Relaxed structures: V2MnCoSb2

Films of V2MnCoSb2 with (11-20) faces were cut to different thicknesses. Each has the bulk's composition, and bare surfaces. Indices refer to the conventional cell of the ordered crystal (R3m). On the cubic axes of the simpler crystal in which Mn and Co aren't told apart, (11-20) is of the type {110}. The in-plane lattice was held at the bulk's, and all atoms relaxed.

The (11-20) surface of V2MnCoSb2 (R3m), 4.1 Å film, relaxed in PBE (doubtful):
12
Lattice="7.0612 0 0 -2.4225 6.7415 0 0 0 15.068" pbc="T T F"
Sb 1.149 1.66 6.11
Sb 3.639 4.983 6.17
Co 5.839 0.841 6.674
Mn 1.181 4.199 6.73
V 3.364 0.167 6.874
V 5.857 3.318 6.883
V 2.153 3.538 8.194
V 4.646 6.689 8.185
Mn 2.392 0.828 8.338
Co 4.628 4.212 8.394
Sb 4.85 1.612 8.898
Sb -0.062 5.03 8.958

The (11-20) surface of V2MnCoSb2 (R3m), 6.2 Å film, relaxed in PBE (doubtful):
18
Lattice="7.0612 0 0 -2.4225 6.7415 0 0 0 17.1359" pbc="T T F"
Sb 1.244 1.569 6.279
Sb 3.588 5.001 6.332
Mn 1.06 4.18 6.587
Co 5.879 0.835 6.715
V -1.055 3.372 6.67
V 1.104 6.721 6.736
V 6.94 0.075 8.568
Mn 2.323 0.855 8.568
Sb 4.59 1.837 8.568
V 2.116 3.442 8.568
Co 4.648 4.292 8.568
Sb -0.137 5.13 8.568
Co 5.879 0.835 10.421
V 1.104 6.721 10.4
V -1.055 3.372 10.465
Mn 1.06 4.18 10.549
Sb 3.588 5.001 10.804
Sb 1.244 1.569 10.857

The (11-20) surface of V2MnCoSb2 (R3m), 8.3 Å film, relaxed in PBE (doubtful):
24
Lattice="7.0612 0 0 -2.4225 6.7415 0 0 0 19.2039" pbc="T T F"
Sb 1.242 1.596 6.185
Sb 3.601 5.005 6.297
V -1.077 3.369 6.726
Mn 1.076 4.184 6.656
V 1.075 6.715 6.727
Co 5.895 0.846 6.753
V -0.014 0.043 8.439
Mn 2.302 0.83 8.433
V 2.203 3.408 8.423
Co 4.667 4.242 8.513
Sb 4.623 1.748 8.689
Sb -0.079 5.094 8.717
Sb 1.132 1.723 10.487
Sb 3.412 5.118 10.515
Co 5.879 0.871 10.691
V 3.414 0.037 10.781
V -1.226 3.414 10.765
Mn 1.091 4.201 10.771
Mn 2.287 0.813 12.548
V 2.286 3.344 12.477
Co 4.683 4.217 12.451
V -2.288 6.74 12.478
Sb 4.812 1.634 12.907
Sb 0.031 4.966 13.019
